TaAl2B6 (R-3m)

This crystal was derived from AlB2 (P6/mmm) by replacing 33.3% of the Al by Ta in an ordered pattern.

How was it computed?
Quantum ESPRESSO relaxed the cell in PBEsol, with GBRV 1.5 ultrasoft PBEsol pseudopotentials, cutoffs of 50 Ry for the orbitals and 400 Ry for the density, and Gaussian smearing of 0.1 eV. A copy was also relaxed with the machine-learned potential PET-OMAD-S.

Computing times, on virtual CPUs of a shared server
Method | k-points | One run
PBEsol (Quantum ESPRESSO) | 8×8×8 | 3.3 min on 1 CPU
SCAN (VASP) | 8×8×8 | not given
PET-OMAD-S | n/a | under 1 s on 1 CPU
One run is the wall time to compute the 9-atom cell from scratch, at fixed geometry with those k-points, plus any analysis of its bands, orbitals and charges, which differs between methods.

The thermal expansion is from quasi-harmonic theory to first order, for the perfect crystal. Against 85 measured crystals, PBEsol's mean coefficient was typically 8% off in insulators and 12% in metals, mostly too low, and one time in ten a quarter off or more. The phonons were computed in supercells, with k-meshes of their own and a smearing of 0.3 eV. The learned potential's expansion is only a rough guide: typically 10% off PBEsol's, and at times a third or more. A metal's electrons add a small part, which the learned potential leaves out. The heat capacity is that of harmonic phonons and any free electrons at the static lattice, with the work of expansion. Against 97 measured crystals, PBEsol's heat capacity was typically 1.5% off, and one time in ten 5% or more.

Where are the atoms?
The crystal is trigonal (R-3m). Its primitive cell in extended XYZ format, in Å:
9
Lattice="2.9846 0 3.3835 -1.4923 2.5847 3.3835 -1.4923 -2.5847 3.3835" pbc="T T T"
B 0 -1.721 5.075
B 1.491 0.861 5.075
B -1.491 0.861 5.075
B -1.491 -0.861 5.075
B 0 1.721 5.075
B 1.491 -0.861 5.075
Ta 0 0 0
Al 0 0 3.404
Al 0 0 6.746

What is known of its stability?
At 0 K, PBEsol finds no imaginary vibration at the zone centre.

What does the calculation predict?
Property | Method and value
Formation energy (eV/atom) | PBEsol gives −0.252
Volume per atom (Å³) | PBEsol gives 8.70, PET-OMAD-S gives 8.74
Mean linear thermal expansion coefficient at 300 K (10⁻⁶/K) | PBEsol gives 8.05, PET-OMAD-S gives 7.64
Heat capacity at constant pressure at 300 K (J/(K·mol of atoms)) | PBEsol gives 16.2, PET-OMAD-S gives 16.2

It has no band gap in PBEsol, and the states at the Fermi level are mainly Ta d and B p.